Computed properties of Zn7Rh2 (P-31m)

This crystal was built from Ir7Rh2 (P-31m) by replacing Ir by Zn.

Method
Structure relaxed by r2SCAN in a DFT program. Relaxed separately: PBEsol.

Computing times, on virtual CPUs of a shared AMD EPYC server
Method | k-points | One run
r2SCAN | 7×7×5 | 39 s on 1 CPU
PBEsol | 7×7×5 | 18 s on 1 CPU
r2SCAN+SOC | 7×7×5 | 72 s on 1 CPU
PBEsol+DMFT (w2dynamics) | 10×10×6 | not given
One run is the wall time to compute the 9-atom cell from scratch, at fixed geometry with those k-points, plus any analysis of its bands, orbitals and charges, which differs between methods. DMFT's k-points and times are for primitive cells, which can have fewer atoms, and one run covers its bands and all the iterations of its loop.

The resistivity is only the part that phonons cause in a perfect, ordered crystal, by the Boltzmann equation with harmonic phonons and no thermal expansion. In tests, half of 74 compounds measured 1.1 to 2 times r2SCAN's value, or 1.2 to 2.1 times PBEsol's, in part from their defects. A quarter measured more, carbides often several times as much, and a few about a third less than was computed. The mean over directions is the inverse of the mean conductivity, and is near a polycrystal's value. The density of states is a broadened average over interpolated bands, and can be 20% or more from the value at the Fermi level itself.

Structure
The crystal is trigonal, P-31m (No. 162), with a = 4.714 Å, c = 6.489 Å. Its sites are Rh 2c (1/3, 2/3, 0); Zn 1a (0, 0, 0), 6k (0, 0.3385, 0.328).

Properties
Property | Method and value
Formation energy (eV/atom) | r2SCAN gives −0.151, PBEsol gives −0.133
Volume per atom (Å³) | r2SCAN gives 13.87, PBEsol gives 13.69
Resistivity from phonons at 300 K (mean over directions), in μΩ cm | r2SCAN gives 24.5, PBEsol gives 22.6
Bulk modulus (GPa) | PBEsol gives 127
Density of states at E_F (states/eV per atom) | r2SCAN gives 0.57, PBEsol gives 0.59
Highest phonon at Γ (cm⁻¹) | PBEsol gives 203

It has no band gap in r2SCAN. Dynamical mean-field theory (PBEsol+DMFT in w2dynamics; U = 4.5 eV and J = 0.67 eV on Rh d) describes the paramagnet at 600 K. Such results depend on U and J. The paramagnet is a Fermi liquid. It has a mass enhancement of 1.2 and no large unscreened d moment.

Stability
At 0 K, r2SCAN finds no imaginary vibration in a supercell of 162 atoms.